Relaxed structures: Mo2SSe3

Biaxial strain was applied to Mo2SSe3 in the (0001) plane. Positive strain is tensile. The atoms and the rest of the lattice relaxed, so that the only stress is the imposed one.

Mo2SSe3 (P3m1), -3% biaxial strain in the (0001) plane, relaxed in r2SCAN+D3(BJ) (VASP):
{"group": "P3m1", "cell": {"a": 3.17, "c": 13.001}, "sites": [["Mo", "1a", 0, 0, 0.2528], ["Mo", "1c", "2/3", "1/3", 0.7426], ["S", "1a", 0, 0, 0.6241], ["Se", "1a", 0, 0, 0.8747], ["Se", "1c", "2/3", "1/3", 0.1217], ["Se", "1c", "2/3", "1/3", 0.3841]]}

Mo2SSe3 (P3m1), -3% biaxial strain in the (0001) plane, relaxed in rev-vdW-DF2 (VASP):
{"group": "P3m1", "cell": {"a": 3.17, "c": 13.029}, "sites": [["Mo", "1a", 0, 0, 0.2528], ["Mo", "1c", "2/3", "1/3", 0.7424], ["S", "1a", 0, 0, 0.623], ["Se", "1a", 0, 0, 0.8758], ["Se", "1c", "2/3", "1/3", 0.1204], ["Se", "1c", "2/3", "1/3", 0.3855]]}

Mo2SSe3 (P3m1), -1.5% biaxial strain in the (0001) plane, relaxed in r2SCAN+D3(BJ) (VASP):
{"group": "P3m1", "cell": {"a": 3.219, "c": 12.913}, "sites": [["Mo", "1a", 0, 0, 0.2528], ["Mo", "1c", "2/3", "1/3", 0.7427], ["S", "1a", 0, 0, 0.6246], ["Se", "1a", 0, 0, 0.8742], ["Se", "1c", "2/3", "1/3", 0.1222], ["Se", "1c", "2/3", "1/3", 0.3835]]}

Mo2SSe3 (P3m1), -1.5% biaxial strain in the (0001) plane, relaxed in rev-vdW-DF2 (VASP):
{"group": "P3m1", "cell": {"a": 3.219, "c": 12.934}, "sites": [["Mo", "1a", 0, 0, 0.2527], ["Mo", "1c", "2/3", "1/3", 0.7425], ["S", "1a", 0, 0, 0.6236], ["Se", "1a", 0, 0, 0.8755], ["Se", "1c", "2/3", "1/3", 0.1208], ["Se", "1c", "2/3", "1/3", 0.3849]]}

Mo2SSe3 (P3m1), +1.5% biaxial strain in the (0001) plane, relaxed in r2SCAN+D3(BJ) (VASP):
{"group": "P3m1", "cell": {"a": 3.317, "c": 12.748}, "sites": [["Mo", "1a", 0, 0, 0.2527], ["Mo", "1c", "2/3", "1/3", 0.7428], ["S", "1a", 0, 0, 0.6256], ["Se", "1a", 0, 0, 0.8734], ["Se", "1c", "2/3", "1/3", 0.1231], ["Se", "1c", "2/3", "1/3", 0.3824]]}

Mo2SSe3 (P3m1), +1.5% biaxial strain in the (0001) plane, relaxed in rev-vdW-DF2 (VASP):
{"group": "P3m1", "cell": {"a": 3.317, "c": 12.759}, "sites": [["Mo", "1a", 0, 0, 0.2526], ["Mo", "1c", "2/3", "1/3", 0.7426], ["S", "1a", 0, 0, 0.6245], ["Se", "1a", 0, 0, 0.8748], ["Se", "1c", "2/3", "1/3", 0.1217], ["Se", "1c", "2/3", "1/3", 0.3838]]}

Mo2SSe3 (P3m1), +3% biaxial strain in the (0001) plane, relaxed in r2SCAN+D3(BJ) (VASP):
{"group": "P3m1", "cell": {"a": 3.366, "c": 12.673}, "sites": [["Mo", "1a", 0, 0, 0.2526], ["Mo", "1c", "2/3", "1/3", 0.7428], ["S", "1a", 0, 0, 0.626], ["Se", "1a", 0, 0, 0.873], ["Se", "1c", "2/3", "1/3", 0.1236], ["Se", "1c", "2/3", "1/3", 0.3818]]}

Mo2SSe3 (P3m1), +3% biaxial strain in the (0001) plane, other dimensions held, relaxed in r2SCAN+D3(BJ) (VASP):
{"group": "P3m1", "cell": {"a": 3.366, "c": 12.827}, "sites": [["Mo", "1a", 0, 0, 0.2527], ["Mo", "1c", "2/3", "1/3", 0.7428], ["S", "1a", 0, 0, 0.6273], ["Se", "1a", 0, 0, 0.8716], ["Se", "1c", "2/3", "1/3", 0.1251], ["Se", "1c", "2/3", "1/3", 0.3805]]}
